Relaxed structures: Y4SeS4

In Y4SeS4, a fraction x of the Se atoms was replaced by Te. Every composition used one cell of 18 atoms with 2 of these sites, and the atoms and the lattice relaxed.

Y4SeS4 (P-1), relaxed in r2SCAN (VASP):
{"group": "P-1", "cell": {"a": 3.947, "b": 6.888, "c": 8.798, "alpha": 75.89, "beta": 77.07, "gamma": 73.37}, "sites": [["S", "2i", 0.2025, 0.399, 0.1965], ["S", "2i", 0.3933, 0.8224, 0.3915], ["Se", "1a", 0, 0, 0], ["Y", "2i", 0.2107, 0.888, 0.6901], ["Y", "2i", 0.4001, 0.3116, 0.888]]}

Y4SeS4 (P-1), relaxed in PBEsol (Quantum ESPRESSO):
{"group": "P-1", "cell": {"a": 3.896, "b": 6.795, "c": 8.687, "alpha": 75.79, "beta": 77.07, "gamma": 73.35}, "sites": [["S", "2i", 0.2017, 0.3984, 0.1988], ["S", "2i", 0.3954, 0.8167, 0.3931], ["Se", "1a", 0, 0, 0], ["Y", "2i", 0.2093, 0.8909, 0.6899], ["Y", "2i", 0.3991, 0.3123, 0.8892]]}

Y8TeSeS8 (P-1), relaxed in PBEsol (Quantum ESPRESSO):
{"group": "P-1", "cell": {"a": 6.89, "b": 7.842, "c": 8.764, "alpha": 102.89, "beta": 96.53, "gamma": 106.57}, "sites": [["S", "2i", 0.1769, 0.8916, 0.3861], ["S", "2i", 0.1783, 0.3927, 0.3941], ["S", "2i", 0.3892, 0.2978, 0.802], ["S", "2i", 0.3997, 0.8003, 0.8012], ["Se", "1c", 0, 0.5, 0], ["Te", "1a", 0, 0, 0], ["Y", "2i", 0.1093, 0.4529, 0.6928], ["Y", "2i", 0.1157, 0.946, 0.6799], ["Y", "2i", 0.3215, 0.3692, 0.1183], ["Y", "2i", 0.3236, 0.8494, 0.1121]]}

Y4TeS4 (P-1), relaxed in r2SCAN (VASP):
{"group": "P-1", "cell": {"a": 3.985, "b": 7.078, "c": 8.963, "alpha": 76.43, "beta": 77.18, "gamma": 73.65}, "sites": [["S", "2i", 0.2062, 0.3919, 0.1959], ["S", "2i", 0.3909, 0.8318, 0.3873], ["Te", "1a", 0, 0, 0], ["Y", "2i", 0.2179, 0.8808, 0.6829], ["Y", "2i", 0.3954, 0.332, 0.8771]]}

Y4TeS4 (P-1), relaxed in PBEsol (Quantum ESPRESSO):
{"group": "P-1", "cell": {"a": 3.933, "b": 6.982, "c": 8.849, "alpha": 76.35, "beta": 77.18, "gamma": 73.64}, "sites": [["S", "2i", 0.206, 0.3907, 0.1977], ["S", "2i", 0.3931, 0.8267, 0.3881], ["Te", "1a", 0, 0, 0], ["Y", "2i", 0.2162, 0.8845, 0.6824], ["Y", "2i", 0.394, 0.3325, 0.8794]]}
